Relaxed structures: MgCd2Se3

Films of MgCd2Se3 with (10-10) faces were cut to different thicknesses. Each has the bulk's composition, and bare surfaces. Indices refer to the conventional cell of the ordered crystal (P-3m1). On the cubic axes of the simpler crystal in which Mg and Cd aren't told apart, (10-10) is of the type {211}. The in-plane lattice was held at the bulk's, and all atoms relaxed.

MgCd2Se3 (P-3m1), relaxed in HSE06 (VASP):
{"group": "P-3m1", "cell": {"a": 3.972, "c": 9.731}, "sites": [["Cd", "2d", "1/3", "2/3", 0.1706], ["Mg", "1b", 0, 0, 0.5], ["Se", "1a", 0, 0, 0], ["Se", "2d", "1/3", "2/3", 0.6574]]}

The (10-10) surface of MgCd2Se3 (P-3m1), 3.4 Å film, relaxed in HSE06 (VASP):
6
Lattice="3.9717 0 0 0 9.7312 0 0 0 15.2793" pbc="T T F"
Se 0 5.792 6.11
Cd 0 8.116 6.903
Se 1.986 0 7.64
Mg 1.986 4.866 7.64
Cd 0 1.615 8.376
Se 0 3.939 9.169

The (10-10) surface of MgCd2Se3 (P-3m1), 3.4 Å film, relaxed in PBEsol (Quantum ESPRESSO):
6
Lattice="3.9485 0 0 0 9.6523 0 0 0 15.2793" pbc="T T F"
Se 0 5.745 6.093
Cd 0 8.045 6.926
Se 1.974 0 7.64
Mg 1.974 4.826 7.64
Cd 0 1.607 8.353
Se 0 3.907 9.186

The (10-10) surface of MgCd2Se3 (P-3m1), 3.4 Å film, relaxed in r2SCAN (VASP):
6
Lattice="3.9747 0 0 0 9.7404 0 0 0 15.2793" pbc="T T F"
Se 0 5.803 6.112
Cd 0 8.125 6.908
Se 1.987 0 7.64
Mg 1.987 4.87 7.64
Cd 0 1.615 8.371
Se 0 3.938 9.167

The (10-10) surface of MgCd2Se3 (P-3m1), 6.8 Å film, relaxed in HSE06 (VASP):
12
Lattice="3.9717 0 0 0 9.7312 0 0 0 18.6983" pbc="T T F"
Se 0 6.828 6.653
Cd 0 1.536 6.972
Mg 1.986 5.514 7.614
Se 1.986 0.116 7.662
Se 0 3.711 8.306
Cd 0 7.846 9
Cd 1.986 1.885 9.699
Se 1.986 6.02 10.392
Se 0 9.615 11.036
Mg 0 4.217 11.084
Cd 1.986 8.196 11.726
Se 1.986 2.904 12.045

The (10-10) surface of MgCd2Se3 (P-3m1), 6.8 Å film, relaxed in PBEsol (Quantum ESPRESSO):
12
Lattice="3.9485 0 0 0 9.6523 0 0 0 18.6983" pbc="T T F"
Se 0 6.843 6.68
Cd 0 1.511 7.031
Mg 1.974 5.503 7.629
Se 1.974 0.054 7.658
Se 0 3.711 8.303
Cd 0 7.796 9.049
Cd 1.974 1.856 9.649
Se 1.974 5.942 10.396
Se 0 9.598 11.04
Mg 0 4.149 11.069
Cd 1.974 8.141 11.667
Se 1.974 2.809 12.018

The (10-10) surface of MgCd2Se3 (P-3m1), 6.8 Å film, relaxed in r2SCAN (VASP):
12
Lattice="3.9747 0 0 0 9.7404 0 0 0 18.6983" pbc="T T F"
Se 0 6.81 6.638
Cd 0 1.525 6.998
Mg 1.987 5.503 7.612
Se 1.987 0.09 7.674
Se 0 3.702 8.325
Cd 0 7.873 8.971
Cd 1.987 1.867 9.727
Se 1.987 6.038 10.373
Se 0 9.65 11.024
Mg 0 4.237 11.087
Cd 1.987 8.215 11.701
Se 1.987 2.93 12.06

The (10-10) surface of MgCd2Se3 (P-3m1), 10.3 Å film, relaxed in HSE06 (VASP):
18
Lattice="3.9717 0 0 0 9.7312 0 0 0 22.1173" pbc="T T F"
Se 0 6.69 6.571
Cd 0 1.64 7.03
Se 1.986 0.097 7.429
Mg 1.986 5.457 7.627
Se 0 3.682 8.536
Cd 0 7.966 8.819
Cd 1.986 1.607 9.768
Se 1.986 6.477 10.216
Se 0 0 11.059
Mg 0 4.866 11.059
Se 1.986 3.254 11.901
Cd 1.986 8.124 12.349
Cd 0 1.766 13.299
Se 0 6.05 13.581
Mg 1.986 4.274 14.49
Se 1.986 9.634 14.689
Cd 0 8.091 15.087
Se 0 3.042 15.546

The (10-10) surface of MgCd2Se3 (P-3m1), 10.3 Å film, relaxed in PBEsol (Quantum ESPRESSO):
18
Lattice="3.9485 0 0 0 9.6523 0 0 0 22.1173" pbc="T T F"
Se 0 6.945 6.499
Cd 0 1.764 7.311
Se 1.974 0.157 7.495
Mg 1.974 5.59 7.473
Se 0 3.993 8.436
Cd 0 7.93 8.868
Cd 1.974 1.525 9.813
Se 1.974 6.483 10.279
Se 0 0 11.059
Mg 0 4.826 11.059
Se 1.974 3.169 11.838
Cd 1.974 8.127 12.304
Cd 0 1.723 13.25
Se 0 5.659 13.681
Mg 1.974 4.062 14.644
Se 1.974 9.495 14.622
Cd 0 7.888 14.806
Se 0 2.707 15.618

The (10-10) surface of MgCd2Se3 (P-3m1), 10.3 Å film, relaxed in r2SCAN (VASP):
18
Lattice="3.9747 0 0 0 9.7404 0 0 0 22.1173" pbc="T T F"
Se 0 6.618 6.571
Cd 0 1.587 7.021
Se 1.987 0.035 7.411
Mg 1.987 5.418 7.652
Se 0 3.606 8.57
Cd 0 7.971 8.792
Cd 1.987 1.606 9.768
Se 1.987 6.47 10.185
Se 0 0 11.059
Mg 0 4.87 11.059
Se 1.987 3.27 11.932
Cd 1.987 8.134 12.35
Cd 0 1.769 13.325
Se 0 6.134 13.548
Mg 1.987 4.323 14.465
Se 1.987 9.705 14.706
Cd 0 8.153 15.096
Se 0 3.122 15.546

The (10-10) surface of MgCd2Se3 (P-3m1), 13.7 Å film, relaxed in HSE06 (VASP):
24
Lattice="3.9717 0 0 0 9.7312 0 0 0 25.5363" pbc="T T F"
Se 0 4.816 5.822
Cd 0 7.231 6.384
Se 1.986 9.073 6.497
Mg 1.986 4.342 7.393
Cd 0 0.018 8.198
Se 0 2.667 8.754
Se 1.986 5.842 9.56
Cd 1.986 1.625 10.46
Mg 0 4.631 10.748
Se 0 9.402 10.839
Cd 1.986 7.588 11.543
Se 1.986 3.356 12.421
Se 0 6.375 13.115
Cd 0 2.143 13.993
Se 1.986 0.33 14.697
Mg 1.986 5.1 14.789
Cd 0 8.106 15.076
Se 0 3.89 15.977
Se 1.986 7.064 16.782
Cd 1.986 9.713 17.338
Mg 0 5.389 18.143
Se 0 0.658 19.04
Cd 1.986 2.5 19.152
Se 1.986 4.915 19.714

The (10-10) surface of MgCd2Se3 (P-3m1), 13.7 Å film, relaxed in PBEsol (Quantum ESPRESSO):
24
Lattice="3.9485 0 0 0 9.6523 0 0 0 25.5363" pbc="T T F"
Se 0 4.796 5.877
Se 1.974 8.951 6.75
Cd 0 7.074 6.871
Mg 1.974 4.238 7.425
Cd 0 9.628 8.416
Se 0 2.666 8.825
Se 1.974 5.924 9.523
Cd 1.974 1.623 10.502
Mg 0 4.659 10.731
Se 0 9.379 11.05
Cd 1.974 7.538 11.641
Se 1.974 3.398 12.417
Se 0 6.254 13.119
Cd 0 2.114 13.896
Se 1.974 0.273 14.487
Mg 1.974 4.993 14.805
Cd 0 8.029 15.035
Se 0 3.728 16.014
Se 1.974 6.986 16.711
Cd 1.974 0.024 17.12
Mg 0 5.414 18.112
Cd 1.974 2.578 18.665
Se 0 0.701 18.786
Se 1.974 4.856 19.66

The (10-10) surface of MgCd2Se3 (P-3m1), 13.7 Å film, relaxed in r2SCAN (VASP):
24
Lattice="3.9747 0 0 0 9.7404 0 0 0 25.5363" pbc="T T F"
Se 0 4.847 5.845
Cd 0 7.228 6.554
Se 1.987 9.09 6.588
Mg 1.987 4.34 7.406
Cd 0 0.017 8.279
Se 0 2.695 8.78
Se 1.987 5.918 9.539
Cd 1.987 1.633 10.47
Mg 0 4.686 10.732
Se 0 9.439 10.928
Cd 1.987 7.609 11.596
Se 1.987 3.39 12.413
Se 0 6.351 13.123
Cd 0 2.131 13.94
Se 1.987 0.301 14.608
Mg 1.987 5.055 14.804
Cd 0 8.107 15.066
Se 0 3.823 15.997
Se 1.987 7.045 16.757
Cd 1.987 9.723 17.257
Mg 0 5.4 18.13
Se 0 0.65 18.949
Cd 1.987 2.513 18.982
Se 1.987 4.894 19.692
